Relaxed structures: MgIrZn

The amount of Au in MgIrZn was varied, by putting it in place of one Ir atom in cells of 36, 24 and 12 atoms. In each cell the atoms and the lattice relaxed.

MgIrZn (Imma), relaxed in PBEsol:
{"group": "Imma", "cell": {"a": 4.908, "b": 5.479, "c": 6.926}, "sites": [["Ir", "4a", 0, 0, 0], ["Mg", "4e", 0, 0.25, 0.3632], ["Zn", "4d", 0.25, 0.25, 0.75]]}

MgIrZn (Imma), relaxed in HSE12:
{"group": "Imma", "cell": {"a": 4.917, "b": 5.613, "c": 6.843}, "sites": [["Ir", "4a", 0, 0, 0], ["Mg", "4e", 0, 0.25, 0.3597], ["Zn", "4d", 0.25, 0.25, 0.75]]}

MgIrZn (Imma), relaxed in HSE06:
{"group": "Imma", "cell": {"a": 4.925, "b": 5.598, "c": 6.869}, "sites": [["Ir", "4a", 0, 0, 0], ["Mg", "4e", 0, 0.25, 0.3602], ["Zn", "4d", 0.25, 0.25, 0.75]]}

Au substituting for Ir in MgIrZn (Imma), 8.33% Au, relaxed in r2SCAN:
{"group": "C2/m", "cell": {"a": 8.883, "b": 14.763, "c": 8.872, "beta": 102.77}, "sites": [["Au", "2a", 0, 0, 0], ["Ir", "2d", 0, 0.5, 0.5], ["Ir", "4g", 0, 0.329, 0], ["Ir", "4h", 0, 0.167, 0.5], ["Ir", "4i", 0.2461, 0.5, 0.7492], ["Ir", "8j", 0.2476, 0.1649, 0.7509], ["Mg", "4i", 0.0534, 0, 0.6872], ["Mg", "4i", 0.0615, 0.5, 0.1968], ["Mg", "8j", 0.0548, 0.3338, 0.6927], ["Mg", "8j", 0.0614, 0.1701, 0.2008], ["Zn", "4e", 0.25, 0.25, 0], ["Zn", "4f", 0.25, 0.25, 0.5], ["Zn", "8j", 0.2414, 0.4166, 0.9954], ["Zn", "8j", 0.2498, 0.0835, 0.5003]]}

Au substituting for Ir in MgIrZn (Imma), 8.33% Au, relaxed in PBEsol:
{"group": "C2/m", "cell": {"a": 8.859, "b": 14.758, "c": 8.847, "beta": 103.27}, "sites": [["Au", "2a", 0, 0, 0], ["Ir", "2d", 0, 0.5, 0.5], ["Ir", "4g", 0, 0.3295, 0], ["Ir", "4h", 0, 0.1669, 0.5], ["Ir", "4i", 0.2455, 0.5, 0.7489], ["Ir", "8j", 0.2478, 0.1651, 0.7508], ["Mg", "4i", 0.0541, 0, 0.6872], ["Mg", "4i", 0.0613, 0.5, 0.1956], ["Mg", "8j", 0.0553, 0.3337, 0.6924], ["Mg", "8j", 0.0615, 0.1698, 0.1996], ["Zn", "4e", 0.25, 0.25, 0], ["Zn", "4f", 0.25, 0.25, 0.5], ["Zn", "8j", 0.2422, 0.4166, 0.9958], ["Zn", "8j", 0.2498, 0.0835, 0.5003]]}

Au substituting for Ir in MgIrZn (Imma), 8.33% Au, relaxed in HSE12:
{"group": "C2/m", "cell": {"a": 8.881, "b": 14.833, "c": 8.868, "beta": 101.81}, "sites": [["Au", "2a", 0, 0, 0], ["Ir", "2d", 0, 0.5, 0.5], ["Ir", "4g", 0, 0.3283, 0], ["Ir", "4h", 0, 0.1669, 0.5], ["Ir", "4i", 0.2484, 0.5, 0.7503], ["Ir", "8j", 0.248, 0.1647, 0.7509], ["Mg", "4i", 0.0525, 0, 0.6867], ["Mg", "4i", 0.0602, 0.5, 0.1987], ["Mg", "8j", 0.0536, 0.3342, 0.6933], ["Mg", "8j", 0.0592, 0.1711, 0.2024], ["Zn", "4e", 0.25, 0.25, 0], ["Zn", "4f", 0.25, 0.25, 0.5], ["Zn", "8j", 0.2401, 0.4164, 0.9954], ["Zn", "8j", 0.2498, 0.0836, 0.5001]]}

Au substituting for Ir in MgIrZn (Imma), 8.33% Au, relaxed in HSE06:
{"group": "C2/m", "cell": {"a": 8.891, "b": 14.851, "c": 8.879, "beta": 102.1}, "sites": [["Au", "2a", 0, 0, 0], ["Ir", "2d", 0, 0.5, 0.5], ["Ir", "4g", 0, 0.3284, 0], ["Ir", "4h", 0, 0.167, 0.5], ["Ir", "4i", 0.2477, 0.5, 0.75], ["Ir", "8j", 0.2479, 0.1647, 0.7508], ["Mg", "4i", 0.0526, 0, 0.6869], ["Mg", "4i", 0.0605, 0.5, 0.1984], ["Mg", "8j", 0.0538, 0.3342, 0.6933], ["Mg", "8j", 0.0595, 0.171, 0.2019], ["Zn", "4e", 0.25, 0.25, 0], ["Zn", "4f", 0.25, 0.25, 0.5], ["Zn", "8j", 0.2404, 0.4164, 0.9954], ["Zn", "8j", 0.2498, 0.0836, 0.5001]]}

Au substituting for Ir in MgIrZn (Imma), 12.5% Au, relaxed in r2SCAN:
{"group": "C2/m", "cell": {"a": 11.06, "b": 9.863, "c": 8.885, "beta": 128.4}, "sites": [["Au", "2b", 0, 0.5, 0], ["Ir", "2a", 0, 0, 0], ["Ir", "4f", 0.25, 0.25, 0.5], ["Ir", "4h", 0, 0.2557, 0.5], ["Ir", "4i", 0.244, 0, 0.9942], ["Mg", "4i", 0.0533, 0.5, 0.3673], ["Mg", "4i", 0.0626, 0, 0.366], ["Mg", "8j", 0.0595, 0.2466, 0.8588], ["Zn", "8j", 0.243, 0.1249, 0.7452], ["Zn", "8j", 0.2478, 0.1255, 0.2487]]}

Au substituting for Ir in MgIrZn (Imma), 12.5% Au, relaxed in PBEsol:
{"group": "C2/m", "cell": {"a": 10.974, "b": 9.858, "c": 8.858, "beta": 128.17}, "sites": [["Au", "2b", 0, 0.5, 0], ["Ir", "2a", 0, 0, 0], ["Ir", "4f", 0.25, 0.25, 0.5], ["Ir", "4h", 0, 0.2552, 0.5], ["Ir", "4i", 0.2438, 0, 0.9943], ["Mg", "4i", 0.0539, 0.5, 0.3678], ["Mg", "4i", 0.0622, 0, 0.3668], ["Mg", "8j", 0.0596, 0.2469, 0.86], ["Zn", "8j", 0.2436, 0.1249, 0.7456], ["Zn", "8j", 0.248, 0.1255, 0.2488]]}

Au substituting for Ir in MgIrZn (Imma), 12.5% Au, relaxed in HSE12:
{"group": "C2/m", "cell": {"a": 11.175, "b": 9.915, "c": 8.882, "beta": 128.9}, "sites": [["Au", "2b", 0, 0.5, 0], ["Ir", "2a", 0, 0, 0], ["Ir", "4f", 0.25, 0.25, 0.5], ["Ir", "4h", 0, 0.2572, 0.5], ["Ir", "4i", 0.2456, 0, 0.9945], ["Mg", "4i", 0.052, 0.5, 0.367], ["Mg", "4i", 0.062, 0, 0.3635], ["Mg", "8j", 0.0577, 0.2455, 0.8551], ["Zn", "8j", 0.2418, 0.1252, 0.744], ["Zn", "8j", 0.2474, 0.1255, 0.2483]]}

Au substituting for Ir in MgIrZn (Imma), 12.5% Au, relaxed in HSE06:
{"group": "C2/m", "cell": {"a": 11.153, "b": 9.926, "c": 8.893, "beta": 128.75}, "sites": [["Au", "2b", 0, 0.5, 0], ["Ir", "2a", 0, 0, 0], ["Ir", "4f", 0.25, 0.25, 0.5], ["Ir", "4h", 0, 0.257, 0.5], ["Ir", "4i", 0.2451, 0, 0.9944], ["Mg", "4i", 0.0522, 0.5, 0.367], ["Mg", "4i", 0.062, 0, 0.3639], ["Mg", "8j", 0.058, 0.2457, 0.8558], ["Zn", "8j", 0.242, 0.1251, 0.7441], ["Zn", "8j", 0.2475, 0.1255, 0.2484]]}

Au substituting for Ir in MgIrZn (Imma), 25% Au, relaxed in r2SCAN:
12
Lattice="-4.9525 0 0 0 -5.5487 -0.01 0 0.0127 6.9904" pbc="T T T"
Au 0 -2.774 -0.005
Ir 0 0 0
Mg -2.476 -4.285 0.998
Zn -3.71 -1.353 1.768
Zn -1.243 -1.353 1.768
Mg 0 -4.17 2.59
Ir -2.476 -2.768 3.49
Ir -2.476 0.006 3.495
Mg 0 -1.366 4.391
Zn -3.71 -4.183 5.213
Zn -1.243 -4.183 5.213
Mg -2.476 -1.251 5.982

Au substituting for Ir in MgIrZn (Imma), 25% Au, relaxed in PBEsol:
12
Lattice="-4.9494 0 0 0 -5.5081 -0.0106 0 0.0134 6.9868" pbc="T T T"
Au 0 -2.754 -0.005
Ir 0 0 0
Mg -2.475 -4.241 0.988
Zn -3.708 -1.344 1.765
Zn -1.241 -1.344 1.765
Mg 0 -4.141 2.589
Ir -2.475 -2.747 3.488
Ir -2.475 0.007 3.493
Mg 0 -1.353 4.387
Zn -3.708 -4.15 5.211
Zn -1.241 -4.15 5.211
Mg -2.475 -1.254 5.989

Au substituting for Ir in MgIrZn (Imma), 25% Au, relaxed in HSE12:
12
Lattice="-4.9806 0 0 0 -5.5873 -0.0096 0 0.0123 6.9715" pbc="T T T"
Au 0 -2.794 -0.005
Ir 0 0 0
Mg -2.49 -4.319 1.026
Zn -3.729 -1.361 1.767
Zn -1.252 -1.361 1.767
Mg 0 -4.204 2.579
Ir -2.49 -2.787 3.481
Ir -2.49 0.006 3.486
Mg 0 -1.371 4.383
Zn -3.729 -4.214 5.195
Zn -1.252 -4.214 5.195
Mg -2.49 -1.255 5.936

Au substituting for Ir in MgIrZn (Imma), 25% Au, relaxed in HSE06:
12
Lattice="-4.9863 0 0 0 -5.5803 -0.0097 0 0.0124 6.9869" pbc="T T T"
Au 0 -2.79 -0.005
Ir 0 0 0
Mg -2.493 -4.311 1.023
Zn -3.734 -1.36 1.77
Zn -1.253 -1.36 1.77
Mg 0 -4.199 2.584
Ir -2.493 -2.784 3.489
Ir -2.493 0.006 3.493
Mg 0 -1.369 4.393
Zn -3.734 -4.208 5.207
Zn -1.253 -4.208 5.207
Mg -2.493 -1.257 5.955
